Relaxed structures: TiWN

In TiWN, every Ti atom was replaced by Cr, Zr or Hf. Each began in the structure of TiWN, and the atoms and the lattice relaxed within its symmetry.

TiWN (Cm), relaxed in vdW-DF-C09 (SIESTA):
{"group": "Cm", "cell": {"a": 5.105, "b": 8.858, "c": 4.765, "beta": 90.22}, "sites": [["N", "2a", 0.006, 0, 0.0008], ["N", "4b", 0.4948, 0.1658, 0.5009], ["Ti", "2a", 0.3404, 0, 0.2387], ["Ti", "4b", 0.1653, 0.1701, 0.756], ["W", "2a", 0.1713, 0.5, 0.7508], ["W", "4b", 0.331, 0.3354, 0.248]]}

ZrWN (Cm), relaxed in PBEsol (GPAW):
{"group": "Cm", "cell": {"a": 5.313, "b": 9.159, "c": 4.977, "beta": 90.16}, "sites": [["N", "2a", 0.0161, 0, 0.9883], ["N", "4b", 0.4952, 0.166, 0.5084], ["W", "2a", 0.3257, 0, 0.2522], ["W", "4b", 0.1697, 0.1616, 0.7456], ["Zr", "2a", 0.1562, 0.5, 0.7656], ["Zr", "4b", 0.336, 0.3294, 0.243]]}

ZrWN (Cm), relaxed in LDA (VASP):
{"group": "Cm", "cell": {"a": 5.296, "b": 9.123, "c": 4.964, "beta": 90.18}, "sites": [["N", "2a", 0.0169, 0, 0.9883], ["N", "4b", 0.4951, 0.166, 0.5086], ["W", "2a", 0.3262, 0, 0.2522], ["W", "4b", 0.1695, 0.1617, 0.7454], ["Zr", "2a", 0.1562, 0.5, 0.7661], ["Zr", "4b", 0.3358, 0.3295, 0.2427]]}

ZrWN (Cm), relaxed in vdW-DF-C09 (SIESTA):
{"group": "Cm", "cell": {"a": 5.336, "b": 9.2, "c": 5.002, "beta": 90.15}, "sites": [["N", "2a", 0.0159, 0, 0.9883], ["N", "4b", 0.4953, 0.166, 0.5084], ["W", "2a", 0.3259, 0, 0.2509], ["W", "4b", 0.1699, 0.1618, 0.7466], ["Zr", "2a", 0.1559, 0.5, 0.7662], ["Zr", "4b", 0.3359, 0.3292, 0.2424]]}

HfWN (Cm), relaxed in r2SCAN (VASP):
{"group": "Cm", "cell": {"a": 5.316, "b": 9.179, "c": 4.96, "beta": 90.0}, "sites": [["Hf", "2a", 0.155, 0.5, 0.2349], ["Hf", "4b", 0.3377, 0.3286, 0.7564], ["N", "2a", 0.0075, 0, 0.0095], ["N", "4b", 0.4981, 0.1653, 0.494], ["W", "2a", 0.3259, 0, 0.754], ["W", "4b", 0.1699, 0.1615, 0.2504]]}

HfWN (Cm), relaxed in PBEsol (GPAW):
{"group": "Cm", "cell": {"a": 5.29, "b": 9.137, "c": 4.946, "beta": 90.08}, "sites": [["Hf", "2a", 0.1563, 0.5, 0.765], ["Hf", "4b", 0.3366, 0.3294, 0.243], ["N", "2a", 0.0121, 0, 0.9895], ["N", "4b", 0.4962, 0.1658, 0.5072], ["W", "2a", 0.327, 0, 0.2489], ["W", "4b", 0.1695, 0.1621, 0.7481]]}

HfWN (Cm), relaxed in LDA (VASP):
{"group": "Cm", "cell": {"a": 5.253, "b": 9.074, "c": 4.917, "beta": 90.1}, "sites": [["Hf", "2a", 0.1563, 0.5, 0.7643], ["Hf", "4b", 0.3365, 0.3294, 0.2435], ["N", "2a", 0.0095, 0, 0.9907], ["N", "4b", 0.4975, 0.1658, 0.5063], ["W", "2a", 0.3272, 0, 0.2486], ["W", "4b", 0.1695, 0.1622, 0.7484]]}

HfWN (Cm), relaxed in vdW-DF-C09 (SIESTA):
{"group": "Cm", "cell": {"a": 5.305, "b": 9.161, "c": 4.96, "beta": 90.07}, "sites": [["Hf", "2a", 0.1558, 0.5, 0.7647], ["Hf", "4b", 0.3369, 0.3291, 0.2431], ["N", "2a", 0.0095, 0, 0.9904], ["N", "4b", 0.4972, 0.1657, 0.5065], ["W", "2a", 0.3271, 0, 0.2472], ["W", "4b", 0.1697, 0.1621, 0.7493]]}

ZrWN (Cm), held on the lattice of TiWN, relaxed in r2SCAN (VASP):
{"group": "Cm", "cell": {"a": 5.121, "b": 8.888, "c": 4.778, "beta": 90.24}, "sites": [["N", "2a", 0.4852, 0.5, 0.0101], ["N", "4b", 0.0027, 0.3337, 0.4928], ["W", "2a", 0.1732, 0.5, 0.7472], ["W", "4b", 0.3306, 0.3369, 0.2522], ["Zr", "2a", 0.3439, 0, 0.2313], ["Zr", "4b", 0.1657, 0.1705, 0.7607]]}

ZrWN (Cm), held on the lattice of TiWN, relaxed in PBEsol (GPAW):
{"group": "Cm", "cell": {"a": 5.087, "b": 8.827, "c": 4.752, "beta": 90.27}, "sites": [["N", "2a", 0.485, 0.5, 0.0097], ["N", "4b", 0.0027, 0.3335, 0.493], ["W", "2a", 0.1727, 0.5, 0.7462], ["W", "4b", 0.3308, 0.3366, 0.2528], ["Zr", "2a", 0.3428, 0, 0.2326], ["Zr", "4b", 0.1662, 0.17, 0.76]]}

ZrWN (Cm), held on the lattice of TiWN, relaxed in LDA (VASP):
{"group": "Cm", "cell": {"a": 5.058, "b": 8.777, "c": 4.728, "beta": 90.22}, "sites": [["N", "2a", 0.4844, 0.5, 0.0096], ["N", "4b", 0.0026, 0.3335, 0.4929], ["W", "2a", 0.1723, 0.5, 0.746], ["W", "4b", 0.3312, 0.3364, 0.2529], ["Zr", "2a", 0.3429, 0, 0.2318], ["Zr", "4b", 0.1664, 0.17, 0.7605]]}

ZrWN (Cm), held on the lattice of TiWN, relaxed in vdW-DF-C09 (SIESTA):
{"group": "Cm", "cell": {"a": 5.105, "b": 8.859, "c": 4.765, "beta": 90.22}, "sites": [["N", "2a", 0.4851, 0.5, 0.0097], ["N", "4b", 0.0026, 0.3335, 0.493], ["W", "2a", 0.1724, 0.5, 0.7469], ["W", "4b", 0.3309, 0.3364, 0.2522], ["Zr", "2a", 0.3432, 0, 0.2321], ["Zr", "4b", 0.1661, 0.1701, 0.7605]]}
